Crystal record: La2Pd2Tl (P4/mbm)

La2Pd2Tl was built from La2Pd2In (P4/mbm) by replacing In by Tl.

Method
The geometry is from r2SCAN (VASP, 450 eV cutoff) under symmetry constraints. Single-point runs followed with the hybrid HSE06 (VASP). Values from PBEsol (VASP) and the machine-learned potential MACE-MPA-0 follow a separate relaxation.

Computing times, on virtual CPUs of a shared Intel Xeon server
Method | k-points | One run
r2SCAN (VASP) | 4×4×8 | 2.6 min on 6 CPUs
PBEsol (VASP) | 4×4×8 | 3.9 min on 2 CPUs
OFR2 (VASP) | 4×4×8 | 2.5 min on 6 CPUs
HSE06 (VASP) | 4×4×8 | 35 min on 16 CPUs
MACE-MPA-0 | n/a | under 1 s on 1 CPU
One run is the wall time to compute the 10-atom cell from scratch, at fixed geometry with those k-points, plus any analysis of its bands, orbitals and charges, which differs between methods. HSE06 (VASP) takes its exact exchange from every second k-point along each axis.

HSE06 tends to make a metal's bands too wide and its moments too large, so a GGA is often nearer to measurement. The density of states is a broadened average over interpolated bands, and can be 20% or more from the value at the Fermi level itself.

Properties
Method | Formation energy (eV/atom) | Volume per atom (Å³) | Bulk modulus (GPa) | Density of states at E_F (states/eV per atom)
r2SCAN | −0.851 | 25.08 | n/a | 0.51
HSE06 | n/a | n/a | n/a | 0.34
PBEsol | −0.773 | 24.07 | n/a | 0.56
MACE-MPA-0 | −0.789 | 25.48 | 62 | n/a

It has no band gap in r2SCAN. It has none in HSE06 either. With 5×5×11 k-points in place of 4×4×8, r2SCAN gives a density of states at E_F of 0.66 states/eV per atom. r2SCAN in the program GPAW has no result, as it didn't converge within the allowed steps. PBEsol in the program GPAW has no result, as it didn't converge within the allowed steps.

Stability
At 0 K, MACE-MPA-0 finds no imaginary vibration in a supercell of 20 atoms.

Structure
The crystal is tetragonal, P4/mbm (No. 127), with a = 8.009 Å, c = 3.910 Å. Its sites are Pd 4h (0.125, 0.375, 1/2); Tl 2b (0, 0, 1/2); La 4g (0.322, 0.178, 0).